Computed properties of Lu2AgSn (Fm-3m)

This crystal was modelled from Y2AgSn (Fm-3m) by replacing Y by Lu.

Method
We optimised the atoms and lattice with plane-wave r2SCAN in our DFT code, keeping the symmetry. For comparison we relaxed it with PBEsol (our DFT code).

Computing times, on virtual CPUs of a shared AMD EPYC server
Method | k-points | One run
r2SCAN (our DFT code) | 10×10×10 | 36 s on 1 CPU
PBEsol (our DFT code) | 10×10×10 | 17 s on 1 CPU
r2SCAN-L (VASP) | 10×10×10 | not given
SCAN (GPAW) | 10×10×10 | not given
HSE06 (our DFT code) | 8×8×8 | 32 s on 6 CPUs
HSEsol (our DFT code) | 8×8×8 | 28 s on 6 CPUs
One run is the wall time to compute the 4-atom cell from scratch, at fixed geometry with those k-points, plus any analysis of its bands, orbitals and charges, which differs between methods.

The plasma energy is the unscreened one, from the bands' slopes on the Fermi surface, which was sampled on a fine grid of its own, and not on the k-mesh. It is not the plasmon's energy, which is shifted by transitions between bands. Among metals that have been measured, Drude fits to optical data mostly come within 10% of such values for simple and noble metals. They are up to about 40% lower for transition metals and their compounds, and lower still for strongly correlated ones. The product ρλ of resistivity and mean free path follows from the Fermi surface alone, which was sampled on a fine grid of its own, and not on the k-mesh. It assumes one mean free path λ for all electrons, and gives neither ρ nor λ by itself. The smaller it is, the less resistivity a thin film's or wire's surfaces add. As a guide to real films it is rough: among metals that have been measured, fits to resistivity against thickness match it for some, and are larger for most, at times tenfold.

Properties
Formation energy (eV/atom): r2SCAN gives −0.468, PBEsol gives −0.472
Volume per atom (Å³): r2SCAN gives 23.36, PBEsol gives 22.71
Drude plasma energy (mean over directions), in eV: r2SCAN gives 3.88, PBEsol gives 3.66
Resistivity times mean free path, ρλ (mean over directions), in 10⁻¹⁶ Ω m²: r2SCAN gives 14.0, PBEsol gives 14.0

It has no band gap in r2SCAN, and the states at the Fermi level are mainly Lu d. It has none in HSE06 or HSEsol either.

Stability
At 0 K, PBEsol finds no imaginary vibration at the zone centre, though the machine-learned potential PET-OMat-S finds almost no stiffness against one strain.

Structure
The crystal is cubic (Fm-3m). Its primitive cell in fractional coordinates:
a, b, c = 5.093, 5.093, 5.093 Å; α, β, γ = 60°, 60°, 60°
Lu 0.25 0.25 0.25
Lu 0.75 0.75 0.75
Ag 0 0 0
Sn 0.5 0.5 0.5